Relaxed structures: CuBSe2

The amount of Bi in CuBSe2 was varied, by putting it in place of one Se atom in cells of 40, 16 and 8 atoms. In each cell the atoms and the lattice relaxed.

CuBSe2 (I-42d), relaxed in AM05+U (VASP):
{"group": "I-42d", "cell": {"a": 5.272, "c": 9.593}, "sites": [["B", "4b", 0, 0, 0.5], ["Cu", "4a", 0, 0, 0], ["Se", "8d", 0.2036, 0.25, 0.625]]}

Bi substituting for Se in CuBSe2 (I-42d), 5% Bi, spin-polarized, relaxed in r2SCAN (our DFT code):
40
Lattice="-2.7004 -7.9575 4.8789 2.6387 7.9649 4.8571 -8.0303 2.6544 4.9208" pbc="T T T"
Cu -0.132 2.857 2.233
B -2.685 -0.024 2.465
Se -1.401 -1.128 3.683
Se -4.003 1.069 3.657
Se -1.367 4.258 3.661
Cu -2.635 2.625 4.839
Cu -2.743 -2.69 4.902
B -5.326 -0.012 4.874
Cu -8.021 2.642 4.932
B -0.037 5.314 4.886
B -0.133 -0.045 4.961
Se -4.206 3.955 6.027
Se -4.298 -6.655 6.097
Se -4.274 -1.339 6.121
Se -6.395 1.305 6.08
Se -1.132 6.652 6.077
Se -1.196 1.294 6.166
Se 0.992 4.013 6.158
B -5.29 2.624 7.225
B -5.389 -2.628 7.343
Cu -8.018 0.058 7.334
B -0.082 2.63 7.331
Cu -2.694 5.302 7.288
Cu -2.721 -0.046 7.391
Se -6.729 -1.557 8.539
Se -4.057 1.548 8.542
Se -1.414 3.715 8.538
Se -4 6.858 8.543
Se -9.391 -3.746 8.579
Se -1.368 -1.614 8.558
Bi -6.722 3.888 8.564
B -2.752 2.636 9.73
B -8.027 -2.67 9.754
Cu -5.441 0.036 9.778
Cu -5.296 5.509 9.969
Se -9.099 -1.314 10.959
Se -7.027 1.316 11.038
Se -3.819 3.97 10.999
B -8.057 -0.024 12.248
Cu -5.423 2.654 12.199

Bi substituting for Se in CuBSe2 (I-42d), 5% Bi, spin-polarized, relaxed in PBEsol (our DFT code) (doubtful):
40
Lattice="-2.6746 -7.8791 4.8589 2.6174 7.8854 4.8377 -7.9638 2.6297 4.8974" pbc="T T T"
Cu -0.126 2.84 2.217
B -2.655 -0.022 2.453
Se -3.964 1.07 3.642
Se -1.354 4.207 3.64
Se -1.388 -1.133 3.67
Cu -2.607 2.601 4.82
Cu -2.722 -2.675 4.89
B -5.274 -0.01 4.853
B -0.136 -0.048 4.94
Cu -7.956 2.615 4.908
B -0.037 5.262 4.865
Se -4.16 3.918 6.001
Se -4.244 -6.587 6.071
Se -4.23 -1.327 6.095
Se -6.347 1.298 6.053
Se -1.192 1.278 6.142
Se 0.991 3.976 6.135
Se -1.128 6.589 6.051
B -5.243 2.607 7.193
B -5.352 -2.604 7.305
Cu -7.948 0.058 7.293
B -0.078 2.602 7.302
Cu -2.669 5.253 7.256
Cu -2.7 -0.047 7.364
Se -9.311 -3.718 8.542
Se -1.35 -1.593 8.522
Se -6.673 -1.532 8.5
Se -4.027 1.525 8.51
Se -1.404 3.683 8.5
Bi -6.672 3.858 8.52
Se -3.964 6.781 8.512
B -7.957 -2.643 9.71
Cu -5.394 0.032 9.74
B -2.733 2.61 9.689
Cu -5.255 5.455 9.929
Se -9.019 -1.297 10.908
Se -6.955 1.307 10.989
Se -3.799 3.926 10.952
B -7.983 -0.024 12.198
Cu -5.374 2.624 12.154

Bi substituting for Se in CuBSe2 (I-42d), 12.5% Bi, relaxed in r2SCAN (our DFT code):
16
Lattice="2.7762 2.6625 -4.9593 -2.6346 -2.639 -4.8678 -5.4387 5.3302 0.0654" pbc="T T T"
Se -3.655 3.96 -8.552
Se -1.572 1.341 -8.538
Se -1.279 4.198 -6.154
Se -1.268 -1.098 -6.114
Se -4.006 1.056 -6.084
Bi -3.959 6.577 -6.105
B 0.026 5.281 -4.972
Cu -2.652 2.664 -4.908
B -5.397 5.302 -4.783
Cu -2.508 -2.45 -4.604
Se -1.074 1.327 -3.686
Se -4.249 3.96 -3.678
Cu -2.784 0.14 -2.588
B -5.298 2.626 -2.46
B -0.016 2.617 -2.42
Cu -2.686 5.327 -2.448

Bi substituting for Se in CuBSe2 (I-42d), 12.5% Bi, relaxed in PBEsol (our DFT code):
16
Lattice="2.7598 2.637 -4.9334 -2.6219 -2.5959 -4.8345 -5.4129 5.2645 0.0536" pbc="T T T"
Se -1.59 1.34 -8.494
Se -3.655 3.931 -8.502
Se -1.257 -1.079 -6.076
Se -1.274 4.133 -6.139
Bi -3.927 6.52 -6.074
Se -3.996 1.063 -6.046
B 0.009 5.222 -4.958
Cu -2.637 2.639 -4.884
B -5.372 5.249 -4.766
Cu -2.486 -2.368 -4.533
Se -1.076 1.315 -3.673
Se -4.22 3.92 -3.669
Cu -2.766 0.12 -2.599
B -5.256 2.591 -2.45
B -0.023 2.587 -2.406
Cu -2.673 5.261 -2.445

Bi substituting for Se in CuBSe2 (I-42d), 25% Bi, relaxed in r2SCAN (our DFT code):
8
Lattice="0 -5.3504 0 5.6293 0 -0.155 -2.9547 -2.6752 4.9859" pbc="T T T"
B 2.751 -2.771 -0.066
Cu 0.119 -5.2 0.237
Se 3.868 -4.082 1.113
Se 1.691 -1.407 1.186
Cu -0.189 -2.524 2.217
B 2.808 -5.446 2.365
Bi 1.302 -4.14 3.643
Se -1.512 -6.532 3.72

Bi substituting for Se in CuBSe2 (I-42d), 25% Bi, relaxed in PBEsol (our DFT code):
8
Lattice="0 -5.2637 0 5.6412 0 -0.1512 -2.9594 -2.6319 4.9212" pbc="T T T"
B 2.744 -2.73 -0.072
Cu 0.125 -5.105 0.272
Se 3.872 -4.018 1.093
Se 1.7 -1.386 1.179
Cu -0.195 -2.473 2.151
B 2.827 -5.362 2.343
Bi 1.306 -4.061 3.596
Se -1.514 -6.449 3.672

Bi substituting for Se in CuBSe2 (I-42d), 25% Bi, relaxed in AM05+U (VASP):
8
Lattice="0 -5.3197 0 5.659 0 -0.1732 -2.9887 -2.6599 4.9016" pbc="T T T"
B 2.756 -2.763 -0.073
Cu 0.132 -5.146 0.272
Se 3.874 -4.07 1.074
Se 1.706 -1.411 1.16
Cu -0.211 -2.486 2.135
B 2.823 -5.423 2.307
Bi 1.295 -4.109 3.568
Se -1.534 -6.509 3.655
